Relaxed structures: TaC

One point defect at a time was put into TaC: C vacancy (site 3 of 3); C interstitial. The perfect cell has 36 atoms. Its lattice was held, and the atoms relaxed.

A neutral C vacancy (site 3 of 3) in TaC (P63mc), 36-atom cell, relaxed in PBE:
{"group": "P31m", "cell": {"a": 5.94, "c": 16.577}, "sites": [["C", "1a", 0, 0, 0.7889], ["C", "2b", "1/3", "2/3", 0.4713], ["C", "2b", "1/3", "2/3", 0.7873], ["C", "3c", 0, 0.3311, 0.2943], ["C", "3c", 0, 0.3332, 0.957], ["C", "3c", 0, 0.6664, 0.6223], ["C", "3c", 0, 0.6694, 0.1277], ["Ta", "1a", 0, 0, 0.3448], ["Ta", "1a", 0, 0, 0.6597], ["Ta", "2b", "1/3", "2/3", 0.3405], ["Ta", "2b", "1/3", "2/3", 0.6603], ["Ta", "3c", 0, 0.3325, 0.8294], ["Ta", "3c", 0, 0.3358, 0.1683], ["Ta", "3c", 0, 0.6665, 0.0015], ["Ta", "3c", 0, 0.6988, 0.4961]]}

A neutral C interstitial in TaC (P63mc), 36-atom cell, relaxed in PBE:
37
Lattice="5.1443 2.9701 0 5.1443 -2.9701 0 0 0 -16.5772" pbc="T T T"
C 3.416 1.972 -15.951
C 5.143 -1.007 -15.94
C 6.843 1.987 -15.94
Ta 5.063 -1.02 -13.844
Ta 3.316 1.914 -13.85
Ta 6.792 1.925 -13.844
C 1.598 0.923 -13.173
C 8.509 0.921 -13.225
C 5.052 0.968 -13.225
Ta 8.458 0.846 -11.134
Ta 1.611 0.93 -11.067
Ta 4.962 0.961 -11.134
C 3.271 -0.215 -10.462
C 6.594 -0.03 -10.462
C 5.134 2.964 -10.248
C 3.969 2.291 -9.653
Ta 7.167 0.036 -8.433
Ta 3.614 0.249 -8.433
Ta 0.124 0.072 -8.059
C 3.591 -1.74 -7.575
C 5.433 1.009 -7.575
C 1.915 1.105 -7.605
Ta 3.617 -1.903 -5.514
Ta 1.825 1.054 -5.497
Ta 5.305 1.114 -5.514
C 1.888 -0.923 -4.816
C 5.289 -0.874 -4.816
C 3.544 2.046 -4.844
Ta 3.494 2.017 -2.75
Ta 1.793 -0.945 -2.733
Ta 5.223 -0.945 -2.733
C 0.061 0.035 -2.123
C 3.504 0.042 -2.11
C 6.932 0.043 -2.11
Ta 5.135 2.965 -0.06
Ta 3.434 -0.007 -0.038
Ta 6.855 0.007 -0.038
